Computed properties of FeCo2Ni (Pmmm)

This crystal was derived from FeCo2Pt (Pmmm; itself made from MnFe by substitution) by replacing Pt by Ni.

PBEsol: plane-wave DFT, gave the structure
PET-OMat-S: machine-learned potential, relaxed for itself

Computing times, on virtual CPUs of a shared Intel Xeon (Granite Rapids) server
Method | k-points | One run
PBEsol | 15×11×8 | 2.6 min on 2 CPUs
PET-OMat-S | n/a | under 1 s on 1 CPU
One run is the wall time to compute the 4-atom cell from scratch, at fixed geometry with those k-points, plus any analysis of its bands, orbitals and charges, which differs between methods.

The density of states is a broadened average over interpolated bands, and can be 20% or more from the value at the Fermi level itself. The Fermi velocity is from interpolated bands, which at times puts it 10 to 20% too low. Bulk FeCo2Ni was computed with parallel spins. At its relaxed geometry under PBEsol, the lower of two antiparallel starts ends about 50 meV per magnetic atom higher, and no other order was tried.

The crystal is orthorhombic (Pmmm). Its primitive cell in extended XYZ format, in Å:
4
Lattice="2.4641 0 0 0 3.4716 0 0 0 4.9587" pbc="T T T"
Fe 0 0 2.479
Co 1.232 1.736 1.227
Co 1.232 1.736 3.731
Ni 0 0 0

At 0 K, PET-OMat-S finds no imaginary vibration in a supercell of 64 atoms. In PBEsol it is unstable against its elements.

Property | Method and value
Formation energy (eV/atom) | PBEsol gives 0.028, PET-OMat-S gives 0.017
Spin moment per atom (μB) | PBEsol gives 1.58
Volume per atom (Å³) | PBEsol gives 10.60, PET-OMat-S gives 11.05
Bulk modulus (GPa) | PET-OMat-S gives 174
Density of states at E_F (states/eV per atom) | PBEsol gives 1.11
Mean Fermi velocity (10⁵ m/s) | PBEsol gives 2.6

It has no band gap in PBEsol, and the states at the Fermi level are mainly Co d and Ni d.